Computed properties of YbLuCu2Si2 (P-6m2)

This crystal was built from LuCuSi (P63/mmc) by making a 2 + 2 superlattice of Lu and Sc (0001) planes, then replacing Sc by Ce, then replacing Ce by Yb.

The geometry is from PBEsol (VASP, 500 eV cutoff) under symmetry constraints. Single-point runs followed with r2SCAN (VASP). Values from the machine-learned potential MACE-MPA-0 follow a separate relaxation.

Computing times, on virtual CPUs of a shared Intel Xeon server
Method | k-points | One run
PBEsol (VASP) | 9×9×2 | 90 s on 8 CPUs
r2SCAN (VASP) | 9×9×2 | 6.1 min on 6 CPUs
MACE-MPA-0 | n/a | under 1 s on 1 CPU
One run is the wall time to compute the 12-atom cell from scratch, at fixed geometry with those k-points, plus any analysis of its bands, orbitals and charges, which differs between methods.

Optical values are for the mean permittivity over polarisations, from direct transitions, broadened by 0.1 eV or more, and lack excitons, local fields and phonons. They have a k-mesh of their own (12×12×4), which can leave them a few per cent off. Free electrons have Gaussian fillings of 0.2 eV here, and an assumed damping of 0.1 eV. In tests on known metals, the reflectance of orange or red light was typically 5 points off, but up to 30 in coloured ones such as copper and gold. PBEsol: The 4f electrons are frozen in the core as in Yb2+, so there are no 4f levels or moments; without U the 4f levels lie too near the Fermi level. r2SCAN: The 4f electrons are frozen in the core as in Yb2+, so there are no 4f levels or moments. PBEsol (VASP): With the Yb_2 pseudopotential, volumes can be far from those in all-electron runs with the same functional: YbO's is 5% smaller and YbF2's over 10% smaller, while YbS's is 4% larger.

Property | Method and value
Formation energy (eV/atom) | PBEsol gives −0.591, MACE-MPA-0 gives −0.559
Volume per atom (Å³) | PBEsol gives 17.63, MACE-MPA-0 gives 18.08
Reflectance at 589 nm (%) | PBEsol gives 63.8, r2SCAN gives 63.1
Refractive index at 589 nm | PBEsol gives 1.62, r2SCAN gives 2.38

It has no band gap in PBEsol.

At 0 K, MACE-MPA-0 finds it unstable, with imaginary vibration in a supercell of 48 atoms (down to 37i cm⁻¹).

data_YbLuCu2Si2
_symmetry_space_group_name_H-M 'P-6m2'
_symmetry_Int_Tables_number 187
_cell_length_a 4.082
_cell_length_b 4.082
_cell_length_c 14.663
_cell_angle_alpha 90
_cell_angle_beta 90
_cell_angle_gamma 120
loop_
_atom_site_label
_atom_site_fract_x
_atom_site_fract_y
_atom_site_fract_z
Si1 0.3333 0.6667 0.2684
Si2 0.6667 0.3333 0
Si3 0.6667 0.3333 0.5
Cu1 0.3333 0.6667 0
Cu2 0.3333 0.6667 0.5
Cu3 0.6667 0.3333 0.2617
Yb1 0 0 0.1308
Lu1 0 0 0.3789